Computed properties of MnCoPt3Ni3 (Pmmm)

This crystal was modelled from Fe2Pt3Ni3 (Pmmm; itself made from Ni3Fe by substitution) by replacing Fe by Mn, then making a 2 + 2 superlattice of Mn and Co (001) planes.

The geometry is from PBEsol (VASP, 500 eV cutoff) under symmetry constraints. Values from the machine-learned potential PET-OMat-S follow a separate relaxation.

Computing times, on virtual CPUs of a shared server
Method | k-points | One run
PBEsol (VASP) | 8×8×2 | 5.6 min on 16 CPUs
PET-OMat-S | n/a | under 1 s on 1 CPU
One run is the wall time to compute the 16-atom cell from scratch, at fixed geometry with those k-points, plus any analysis of its bands, orbitals and charges, which differs between methods.

The density of states is a broadened average over interpolated bands, and can be 20% or more from the value at the Fermi level itself. The formation energy's elemental references include antiferromagnetic fcc Mn. The spins were started parallel, and another order may lie lower.

The crystal is orthorhombic (Pmmm). Its primitive cell in fractional coordinates:
a, b, c = 3.632, 3.712, 14.865 Å; α, β, γ = 90°, 90°, 90°
Co 0 0 0.3817
Co 0 0 0.6183
Mn 0 0 0.8789
Mn 0 0 0.1211
Ni 0.5 0 0
Ni 0.5 0 0.5
Ni 0 0.5 0
Ni 0 0.5 0.5
Ni 0 0.5 0.2537
Ni 0 0.5 0.7463
Pt 0.5 0.5 0.3815
Pt 0.5 0.5 0.8783
Pt 0.5 0.5 0.1217
Pt 0.5 0.5 0.6185
Pt 0.5 0 0.253
Pt 0.5 0 0.747

Formation energy (eV/atom): PBEsol gives −0.144, PET-OMat-S gives −0.174
Spin moment per atom (μB): PBEsol gives 1.02
Volume per atom (Å³): PBEsol gives 12.53, PET-OMat-S gives 13.03
Bulk modulus (GPa): PET-OMat-S gives 174
Density of states within 0.4 eV of E_F (states/eV per atom): PBEsol gives 1.17

It has no band gap in PBEsol, and the states at the Fermi level are mainly Ni d, Co d and Pt d.

At 0 K, PET-OMat-S finds no imaginary vibration in a supercell of 64 atoms.